Relaxed structures: Mg2Cd3S2Te3

In Mg2Cd3S2Te3, a fraction x of the Cd atoms was replaced by Zn. Every composition used one cell of 10 atoms with 3 of these sites, and the atoms and the lattice relaxed.

Mg2Cd3S2Te3 (Imm2), relaxed in mBEEF (VASP):
{"group": "Imm2", "cell": {"a": 4.426, "b": 22.137, "c": 6.197}, "sites": [["Cd", "2b", 0, 0.5, 0.9813], ["Cd", "4d", 0, 0.2931, 0.0287], ["Mg", "4d", 0, 0.1109, 0.9749], ["S", "4d", 0, 0.203, 0.759], ["Te", "2a", 0, 0, 0.7589], ["Te", "4d", 0, 0.3919, 0.7423]]}

Mg2ZnCd2S2Te3 (Cm), relaxed in PBEsol (our DFT code):
{"group": "Cm", "cell": {"a": 22.743, "b": 4.281, "c": 5.967, "beta": 104.88}, "sites": [["Cd", "2a", 0.2129, 0.5, 0.6833], ["Cd", "2a", 0.4973, 0, 0.5197], ["Mg", "2a", 0.1144, 0, 0.1414], ["Mg", "2a", 0.3851, 0.5, 0.9202], ["S", "2a", 0.2106, 0, 0.4425], ["S", "2a", 0.2943, 0.5, 0.0697], ["Te", "2a", 0.1088, 0.5, 0.8501], ["Te", "2a", 0.3857, 0, 0.6301], ["Te", "2a", 0.4997, 0.5, 0.2264], ["Zn", "2a", 0.2914, 0, 0.2667]]}

Mg2Zn2CdS2Te3 (Cm), relaxed in PBEsol (our DFT code):
{"group": "Cm", "cell": {"a": 22.232, "b": 4.223, "c": 5.974, "beta": 105.22}, "sites": [["Cd", "2a", 0.2101, 0.5, 0.6815], ["Mg", "2a", 0.112, 0, 0.1379], ["Mg", "2a", 0.3876, 0.5, 0.919], ["S", "2a", 0.2106, 0, 0.439], ["S", "2a", 0.2946, 0.5, 0.0656], ["Te", "2a", 0.1025, 0.5, 0.8389], ["Te", "2a", 0.3917, 0, 0.6279], ["Te", "2a", 0.4997, 0.5, 0.2595], ["Zn", "2a", 0.2937, 0, 0.2673], ["Zn", "2a", 0.4974, 0, 0.5133]]}

Mg2Zn3S2Te3 (Imm2), relaxed in PBEsol (our DFT code):
{"group": "Imm2", "cell": {"a": 4.147, "b": 21.355, "c": 5.821}, "sites": [["Mg", "4d", 0, 0.3844, 0.9684], ["S", "4d", 0, 0.2882, 0.7391], ["Te", "2b", 0, 0.5, 0.7533], ["Te", "4d", 0, 0.108, 0.7736], ["Zn", "2a", 0, 0, 0.9858], ["Zn", "4d", 0, 0.2102, 0.0244]]}
